Relaxed structures: Co3Ni5

One point defect at a time was put into Co3Ni5: Co-on-Ni antisite (site 1 of 3); Ni vacancy (site 3 of 3); C interstitial. The perfect cell has 32 atoms. Its lattice was held, and the atoms relaxed.

Co3Ni5 (P2/m), spin-polarized, relaxed in r2SCAN:
{"group": "P2/m", "cell": {"a": 4.906, "b": 3.522, "c": 5.411, "beta": 114.94}, "sites": [["Co", "1a", 0, 0, 0], ["Co", "2n", 0.1213, 0.5, 0.7481], ["Ni", "1d", 0.5, 0, 0], ["Ni", "2m", 0.2486, 0, 0.4997], ["Ni", "2n", 0.3765, 0.5, 0.2478]]}

A neutral Co-on-Ni antisite (site 1 of 3) in Co3Ni5 (P2/m), 32-atom cell, spin-polarized, relaxed in r2SCAN:
{"group": "C2/m", "cell": {"a": 11.128, "b": 7.043, "c": 8.703, "beta": 96.18}, "sites": [["Co", "2d", 0, 0.5, 0.5], ["Co", "4i", 0.124, 0, 0.7509], ["Co", "4i", 0.1243, 0.5, 0.7491], ["Co", "8j", 0.0922, 0.25, 0.9367], ["Co", "8j", 0.1565, 0.2503, 0.5629], ["Ni", "2c", 0, 0, 0.5], ["Ni", "4i", 0.062, 0.5, 0.1243], ["Ni", "4i", 0.0628, 0, 0.1232], ["Ni", "4i", 0.1881, 0.5, 0.375], ["Ni", "4i", 0.1888, 0, 0.3753], ["Ni", "4i", 0.2497, 0.5, 0], ["Ni", "8j", 0.0321, 0.2486, 0.3131], ["Ni", "8j", 0.2196, 0.2503, 0.1854]]}

A neutral Co-on-Ni antisite (site 1 of 3) in Co3Ni5 (P2/m), 32-atom cell, spin-polarized, relaxed in PBEsol:
{"group": "C2/m", "cell": {"a": 11.01, "b": 6.929, "c": 8.78, "beta": 96.87}, "sites": [["Co", "2d", 0, 0.5, 0.5], ["Co", "4i", 0.1242, 0, 0.7505], ["Co", "4i", 0.1247, 0.5, 0.7496], ["Co", "8j", 0.0922, 0.25, 0.9371], ["Co", "8j", 0.1571, 0.2506, 0.5625], ["Ni", "2c", 0, 0, 0.5], ["Ni", "4i", 0.0611, 0.5, 0.1245], ["Ni", "4i", 0.0616, 0, 0.1241], ["Ni", "4i", 0.1883, 0.5, 0.3753], ["Ni", "4i", 0.189, 0, 0.375], ["Ni", "4i", 0.25, 0.5, 0.0001], ["Ni", "8j", 0.0302, 0.2497, 0.3135], ["Ni", "8j", 0.2205, 0.2503, 0.1863]]}

A neutral Ni vacancy (site 3 of 3) in Co3Ni5 (P2/m), 32-atom cell, spin-polarized, relaxed in r2SCAN:
31
Lattice="-2.565 -3.5216 -4.9375 2.565 -3.5216 4.9375 -7.2462 0 4.8199" pbc="T T T"
Ni -4.952 -3.527 -2.509
Ni -2.497 -3.496 -2.51
Ni -1.266 -1.761 -1.254
Ni -1.268 -5.282 -1.242
Ni -7.372 -3.506 -0.068
Co -4.904 -3.528 -0.057
Ni -2.45 -3.52 -0.038
Co -6.087 -5.282 1.188
Ni -3.621 -5.282 1.175
Co -1.152 -5.282 1.209
Co -6.134 -1.761 1.17
Ni -3.655 -1.761 1.169
Co -1.183 -1.761 1.206
Ni -7.304 -3.514 2.365
Ni -4.861 -3.521 2.401
Ni -2.387 -3.516 2.428
Ni 0.068 -3.547 2.428
Co -6.066 -5.282 3.642
Co -1.148 -5.282 3.649
Co -6.075 -1.761 3.595
Co -1.147 -1.761 3.637
Ni -3.61 -5.282 3.659
Ni -3.615 -1.761 3.666
Co -7.235 -7.031 4.827
Co -7.235 -3.533 4.827
Ni -4.807 -3.537 4.87
Co -2.339 -3.515 4.88
Ni 0.115 -3.523 4.9
Ni -5.975 -1.761 6.045
Ni -4.739 -3.529 7.302
Ni -2.296 -3.523 7.339

A neutral Ni vacancy (site 3 of 3) in Co3Ni5 (P2/m), 32-atom cell, spin-polarized, relaxed in PBEsol:
31
Lattice="-2.5029 -3.4644 -4.9034 2.5029 -3.4644 4.9034 -7.286 0 4.8986" pbc="T T T"
Ni -2.461 -3.436 -2.483
Ni -4.909 -3.466 -2.441
Ni -1.238 -5.197 -1.216
Ni -1.232 -1.732 -1.206
Co -4.897 -3.472 0
Ni -2.447 -3.46 -0.006
Ni -7.358 -3.445 0.01
Ni -3.64 -5.197 1.207
Co -1.166 -5.197 1.221
Co -6.121 -1.732 1.234
Ni -3.673 -1.732 1.203
Co -1.197 -1.732 1.234
Co -6.098 -5.197 1.254
Ni -4.88 -3.466 2.444
Ni 0.042 -3.492 2.421
Ni -7.318 -3.446 2.447
Ni -2.406 -3.462 2.463
Co -1.181 -1.732 3.648
Co -6.096 -5.197 3.696
Ni -3.633 -5.197 3.706
Co -1.183 -5.197 3.653
Co -6.096 -1.732 3.658
Ni -3.637 -1.732 3.707
Co -7.278 -6.915 4.903
Co -7.278 -3.478 4.903
Ni -4.855 -3.484 4.913
Co -2.394 -3.457 4.903
Ni 0.056 -3.469 4.898
Ni -6.048 -1.732 6.1
Ni -2.377 -3.463 7.347
Ni -4.815 -3.482 7.35

A neutral C interstitial in Co3Ni5 (P2/m), 32-atom cell, spin-polarized, relaxed in r2SCAN:
33
Lattice="-2.565 -3.5216 -4.9375 2.565 -3.5216 4.9375 -7.2462 0 4.8199" pbc="T T T"
Ni -2.503 -3.601 -2.49
Ni -4.982 -3.537 -2.491
Ni -1.255 -5.282 -1.245
Ni -1.21 -1.761 -1.181
Ni -7.35 -3.54 -0.104
Co -4.91 -3.536 -0.047
Ni -2.461 -3.542 0.007
Co -1.242 -5.282 1.147
Co -6.102 -5.282 1.166
Ni -3.659 -5.282 1.194
Co -6.065 -1.761 1.158
Ni -3.636 -1.761 1.195
Co -1.198 -1.761 1.231
Ni -7.261 -3.537 2.354
Ni -4.849 -3.521 2.393
Ni -2.417 -3.506 2.447
Ni 0.062 -3.442 2.448
C 0.048 -5.282 2.464
Co -6.061 -5.282 3.578
Co -6.045 -1.761 3.578
Ni -3.632 -5.282 3.655
Ni -3.604 -1.761 3.66
Co -1.173 -1.761 3.679
Co -1.253 -5.282 3.755
Co -7.235 -3.509 4.78
Ni -4.785 -3.503 4.833
Co -2.345 -3.507 4.89
Ni 0.104 -3.501 4.944
Ni -5.907 -5.282 5.979
Ni -5.972 -1.761 6.017
Ni -4.695 -3.507 7.292
Ni -2.284 -3.522 7.33
Co -4.67 -3.534 9.718

A neutral C interstitial in Co3Ni5 (P2/m), 32-atom cell, spin-polarized, relaxed in PBEsol:
33
Lattice="-2.5029 -3.4644 -4.9034 2.5029 -3.4644 4.9034 -7.286 0 4.8986" pbc="T T T"
Ni -2.468 -3.564 -2.458
Ni -4.943 -3.485 -2.427
Ni -1.215 -5.197 -1.207
Ni -1.187 -1.732 -1.166
Ni -7.331 -3.478 -0.018
Co -4.902 -3.475 0.007
Ni -2.454 -3.476 0.033
Co -6.094 -5.197 1.235
Ni -3.669 -5.197 1.225
Co -1.266 -5.197 1.169
Co -6.082 -1.732 1.232
Ni -3.657 -1.732 1.219
Co -1.22 -1.732 1.234
Ni -7.271 -3.482 2.447
Ni -4.871 -3.464 2.434
Ni 0.035 -3.365 2.445
C 0.003 -5.197 2.454
Ni -2.44 -3.444 2.476
Co -6.078 -5.197 3.645
Co -6.075 -1.732 3.644
Ni -3.645 -5.197 3.696
Co -1.269 -5.197 3.748
Ni -3.632 -1.732 3.702
Co -1.214 -1.732 3.691
Co -7.272 -3.452 4.862
Ni -4.828 -3.451 4.886
Co -2.4 -3.454 4.911
Ni 0.049 -3.453 4.936
Ni -5.984 -5.197 6.05
Ni -6.03 -1.732 6.074
Ni -2.368 -3.465 7.337
Ni -4.768 -3.447 7.35
Co -4.769 -3.477 9.766
